Relaxed structures: Ti3Ir

In Ti3Ir, every Ir atom was replaced by Pt or Hg. Each began in the structure of Ti3Ir, and the atoms and the lattice relaxed within its symmetry.

Ti3Hg (Pm-3n), held on the lattice of Ti3Ir, relaxed in r2SCAN (VASP):
{"group": "Pm-3n", "cell": {"a": 5.0}, "sites": [["Hg", "2a", 0, 0, 0], ["Ti", "6c", 0, 0.5, 0.25]]}

Ti3Hg (Pm-3n), held on the lattice of Ti3Ir, relaxed in PBE (GPAW):
{"group": "Pm-3n", "cell": {"a": 5.014}, "sites": [["Hg", "2a", 0, 0, 0], ["Ti", "6c", 0, 0.5, 0.25]]}
